Crystal record: Mn2Hg2S3Te (Pmmm)

Mn2Hg2S3Te was modelled from Cd2Hg2S3Te (Pmm2; itself made from CdS by substitution) by replacing Cd by Mn.

How was it computed?
VASP relaxed the cell in r2SCAN, with PBE PAW potentials (S, Mn_pv, Te, Hg), a 500 eV cutoff, Gaussian smearing of 0.1 eV. That geometry also served for the hybrid HSE06 (VASP). A copy was also relaxed with PBEsol (VASP).

Computing times, on virtual CPUs of a shared Intel Xeon server
Method | k-points | One run
r2SCAN (VASP) | 9×6×5 | 4.7 min on 12 CPUs
PBEsol (VASP) | 9×6×5 | 3 min on 4 CPUs
HSE06 (VASP) | 8×6×4 | 34 min on 16 CPUs
One run is the wall time to compute the 8-atom cell from scratch, at fixed geometry with those k-points, plus any analysis of its bands, orbitals and charges, which differs between methods. HSE06 (VASP) takes its exact exchange from every second k-point along each axis.

A machine-learned potential finds that this structure, once disturbed, distorts and gains at least 110 meV per atom. The formation energy's elemental references include antiferromagnetic fcc Mn and the S8 molecule. HSE06 tends to make a metal's bands too wide and its moments too large, so a GGA is often nearer to measurement. The density of states is a broadened average over interpolated bands, and can be 20% or more from the value at the Fermi level itself. Bulk Mn2Hg2S3Te was computed with parallel spins. At its relaxed geometry under PBEsol, one antiparallel start ends about 60 meV per magnetic atom lower, so the moment, gap and stability given are not the ground state's.

Where are the atoms?
The crystal is orthorhombic (Pmmm). Its primitive cell in extended XYZ format, in Å:
8
Lattice="3.869 0 0 0 5.7567 0 0 0 7.7876" pbc="T T T"
S 0 2.878 2.986
S 1.935 0 4.867
S 0 2.878 6.748
Mn 1.935 2.878 0.973
Mn 1.935 2.878 4.867
Te 1.935 0 0.973
Hg 0 0 3.078
Hg 0 0 6.657

What is known of its stability?
At 0 K, the machine-learned potential SevenNet-l3i5 finds it unstable, with imaginary vibration at the zone centre (down to 131i cm⁻¹).

What does the calculation predict?
Method | Formation energy (eV/atom) | Spin moment per atom (μB) | Volume per atom (Å³) | Density of states at E_F (states/eV per atom)
r2SCAN | −0.391 | 1.23 | 21.68 | 0.21
HSE06 | n/a | 1.24 | n/a | 0.09
PBEsol | −0.072 | 1.21 | 20.67 | 0.28

It has no band gap in r2SCAN. It has none in HSE06 either.